Relaxed structures: Ti4ZnSiC2

One point defect at a time was put into Ti4ZnSiC2: Ti vacancy (site 1 of 2); Ti vacancy (site 2 of 2). The perfect cell has 32 atoms. Its lattice was held, and the atoms relaxed.

A neutral Ti vacancy (site 1 of 2) in Ti4ZnSiC2 (P-6m2), 32-atom cell, relaxed in PBE (Quantum ESPRESSO):
{"group": "P3m1", "cell": {"a": 6.111, "c": 13.271}, "sites": [["C", "1b", "1/3", "2/3", 0.2397], ["C", "1b", "1/3", "2/3", 0.7577], ["C", "3d", 0.3349, 0.1675, 0.757], ["C", "3d", 0.3456, 0.1728, 0.2461], ["Si", "1c", "2/3", "1/3", 0.0013], ["Si", "3d", 0.1545, 0.3091, 0.0027], ["Ti", "1a", 0, 0, 0.844], ["Ti", "1c", "2/3", "1/3", 0.3321], ["Ti", "1c", "2/3", "1/3", 0.6702], ["Ti", "3d", 0.001, 0.5005, 0.8469], ["Ti", "3d", 0.1631, 0.3262, 0.323], ["Ti", "3d", 0.1669, 0.3338, 0.6709], ["Ti", "3d", 0.5016, 0.0032, 0.1538], ["Zn", "1a", 0, 0, 0.4989], ["Zn", "3d", 0.0101, 0.505, 0.5003]]}

A neutral Ti vacancy (site 2 of 2) in Ti4ZnSiC2 (P-6m2), 32-atom cell, relaxed in PBE (Quantum ESPRESSO):
{"group": "P3m1", "cell": {"a": 6.111, "c": 13.271}, "sites": [["C", "1c", "2/3", "1/3", 0.2431], ["C", "1c", "2/3", "1/3", 0.7542], ["C", "3d", 0.1667, 0.3335, 0.2422], ["C", "3d", 0.1717, 0.3434, 0.7613], ["Si", "1a", 0, 0, 0.9989], ["Si", "3d", 0.5054, 0.0108, 0.9998], ["Ti", "1a", 0, 0, 0.3293], ["Ti", "1b", "1/3", "2/3", 0.1517], ["Ti", "1b", "1/3", "2/3", 0.8545], ["Ti", "3d", 0.0022, 0.5011, 0.3279], ["Ti", "3d", 0.0111, 0.5056, 0.6753], ["Ti", "3d", 0.3281, 0.164, 0.8437], ["Ti", "3d", 0.3333, 0.1667, 0.1544], ["Zn", "1b", "1/3", "2/3", 0.5004], ["Zn", "3d", 0.3438, 0.1719, 0.4945]]}
